Relaxed structures: RhAu2Zn3

Films of RhAu2Zn3 with (110) faces were cut to different thicknesses. Each has the bulk's composition, and bare surfaces. Indices refer to the conventional cell of the ordered crystal (P4/mmm). The in-plane lattice was held at the bulk's, and all atoms relaxed.

RhAu2Zn3 (P4/mmm), relaxed in PBEsol (GPAW):
{"group": "P4/mmm", "cell": {"a": 3.013, "c": 9.688}, "sites": [["Au", "2g", 0, 0, 0.3238], ["Rh", "1a", 0, 0, 0], ["Zn", "1d", 0.5, 0.5, 0.5], ["Zn", "2h", 0.5, 0.5, 0.1492]]}

The (110) surface of RhAu2Zn3 (P4/mmm), 4.3 Å film, relaxed in r2SCAN (VASP):
12
Lattice="9.724 0 0 0 4.2835 0 0 0 15.1429" pbc="T T F"
Au 3.157 2.142 6.388
Au 6.567 2.142 6.388
Zn 1.504 0 6.484
Zn 4.862 0 6.534
Zn 8.22 0 6.484
Rh 0 2.142 6.614
Rh 0 0 8.529
Zn 4.862 2.142 8.609
Zn 1.504 2.142 8.659
Zn 8.22 2.142 8.659
Au 3.157 0 8.755
Au 6.567 0 8.755

The (110) surface of RhAu2Zn3 (P4/mmm), 4.3 Å film, relaxed in PBEsol (GPAW):
12
Lattice="9.6871 0 0 0 4.2611 0 0 0 15.1429" pbc="T T F"
Au 3.153 2.131 6.424
Au 6.534 2.131 6.424
Zn 1.513 0 6.466
Zn 4.844 0 6.525
Zn 8.175 0 6.466
Rh 0 2.131 6.645
Rh 0 0 8.498
Zn 4.844 2.131 8.618
Au 3.153 0 8.719
Au 6.534 0 8.719
Zn 1.513 2.131 8.677
Zn 8.175 2.131 8.677

The (110) surface of RhAu2Zn3 (P4/mmm), 6.4 Å film, relaxed in r2SCAN (VASP):
18
Lattice="9.724 0 0 0 4.2835 0 0 0 17.2858" pbc="T T F"
Zn 1.449 0 6.455
Zn 4.862 0 6.461
Zn 8.275 0 6.455
Au 3.141 2.142 6.533
Au 6.583 2.142 6.533
Rh 0 2.142 6.587
Rh 0 0 8.643
Au 3.173 0 8.643
Au 6.551 0 8.643
Zn 1.467 2.142 8.643
Zn 4.862 2.142 8.643
Zn 8.257 2.142 8.643
Rh 0 2.142 10.699
Zn 1.449 0 10.83
Zn 4.862 0 10.825
Zn 8.275 0 10.83
Au 3.141 2.142 10.753
Au 6.583 2.142 10.753

The (110) surface of RhAu2Zn3 (P4/mmm), 6.4 Å film, relaxed in PBEsol (GPAW):
18
Lattice="9.6871 0 0 0 4.2611 0 0 0 17.2858" pbc="T T F"
Zn 1.452 0 6.454
Zn 4.844 0 6.465
Zn 8.235 0 6.454
Au 3.14 2.131 6.549
Au 6.547 2.131 6.549
Rh 0 2.131 6.608
Rh 0 0 8.643
Au 3.159 0 8.643
Au 6.528 0 8.643
Zn 1.478 2.131 8.643
Zn 4.844 2.131 8.643
Zn 8.209 2.131 8.643
Rh 0 2.131 10.678
Au 3.14 2.131 10.737
Au 6.547 2.131 10.737
Zn 1.452 0 10.831
Zn 4.844 0 10.821
Zn 8.235 0 10.831

The (110) surface of RhAu2Zn3 (P4/mmm), 8.6 Å film, relaxed in r2SCAN (VASP):
24
Lattice="9.724 0 0 0 4.2835 0 0 0 19.4287" pbc="T T F"
Zn 1.439 0 6.415
Zn 8.285 0 6.415
Rh 0 2.142 6.527
Zn 4.862 0 6.596
Au 3.074 2.142 6.556
Au 6.65 2.142 6.556
Rh 0 0 8.632
Zn 1.411 2.142 8.633
Zn 4.862 2.142 8.552
Zn 8.313 2.142 8.633
Au 3.125 0 8.72
Au 6.599 0 8.72
Au 3.125 2.142 10.709
Au 6.599 2.142 10.709
Zn 1.411 0 10.795
Zn 8.313 0 10.795
Rh 0 2.142 10.797
Zn 4.862 0 10.876
Zn 4.862 2.142 12.833
Rh 0 0 12.902
Au 3.074 0 12.873
Au 6.65 0 12.873
Zn 1.439 2.142 13.014
Zn 8.285 2.142 13.014

The (110) surface of RhAu2Zn3 (P4/mmm), 8.6 Å film, relaxed in PBEsol (GPAW):
24
Lattice="9.6871 0 0 0 4.2611 0 0 0 19.4287" pbc="T T F"
Zn 1.444 0 6.439
Zn 8.243 0 6.439
Zn 4.844 0 6.584
Rh 0 2.131 6.561
Au 3.086 2.131 6.576
Au 6.601 2.131 6.576
Rh 0 0 8.64
Zn 1.422 2.131 8.646
Zn 4.844 2.131 8.582
Zn 8.265 2.131 8.646
Au 3.118 0 8.713
Au 6.569 0 8.713
Au 3.118 2.131 10.716
Au 6.569 2.131 10.716
Zn 1.422 0 10.782
Zn 4.844 0 10.847
Zn 8.265 0 10.782
Rh 0 2.131 10.789
Zn 4.844 2.131 12.845
Rh 0 0 12.867
Au 3.086 0 12.852
Au 6.601 0 12.852
Zn 1.444 2.131 12.989
Zn 8.243 2.131 12.989
